Computed properties of ScInN2 (P-4m2)

This crystal was built from GaN (F-43m) by replacing Ga by Sc, then replacing 50% of the Sc by In in an ordered pattern.

The geometry is from PBE (ABINIT, 37 Ha cutoff) under symmetry constraints. Single-point runs followed with G0W0@PBEsol (VASP). Values from the machine-learned potential PET-OMat-S+D3(BJ) and SCAN (VASP) follow a separate relaxation.

Computing times, on virtual CPUs of a shared server
Method | k-points | One run
PBE (ABINIT) | 8×8×6 | 2.2 min on 2 CPUs
SCAN (VASP) | 8×8×6 | not given
PBE0 (PySCF) | 5×5×3 | not given
G0W0@PBEsol (VASP) | 4×4×3 | not given
PET-OMat-S+D3(BJ) | n/a | under 1 s on 1 CPU
One run is the wall time to compute the 4-atom cell from scratch, at fixed geometry with those k-points, plus any analysis of its bands, orbitals and charges, which differs between methods.

The G0W0@PBEsol k-mesh misses a band edge, which was reached by a step of 0.12 eV along the PBE bands.

The crystal is tetragonal (P-4m2). Its primitive cell in fractional coordinates:
a, b, c = 3.534, 3.534, 4.908 Å; α, β, γ = 90°, 90°, 90°
N 0.5 0 0.2652
N 0 0.5 0.7348
In 0 0 0
Sc 0.5 0.5 0.5

Sc has 4 N at 2.11 Å; In has 4 N at 2.19 Å.

Property | Method and value
Band gap (eV) | PBE gives 1.22, G0W0@PBEsol gives 2.00, SCAN gives 1.56
Formation energy (eV/atom) | PBE gives −0.754, PET-OMat-S+D3(BJ) gives −0.890, SCAN gives −0.982
Volume per atom (Å³) | PBE gives 15.33, PET-OMat-S+D3(BJ) gives 15.03, SCAN gives 15.04
Bulk modulus (GPa) | PET-OMat-S+D3(BJ) gives 132
Harmonic-mean electron mass (m_e) | SCAN gives 0.273
Harmonic-mean hole mass (m_e) | SCAN gives 1.11

In PBE the gap is indirect; the valence edge is mainly N p; the conduction edge is mainly N s, Sc s and In s. The hybrid PBE0 in the program PySCF disagrees on the band gap, giving 2.87 eV.

At 0 K, PBE finds no imaginary vibration at the zone centre.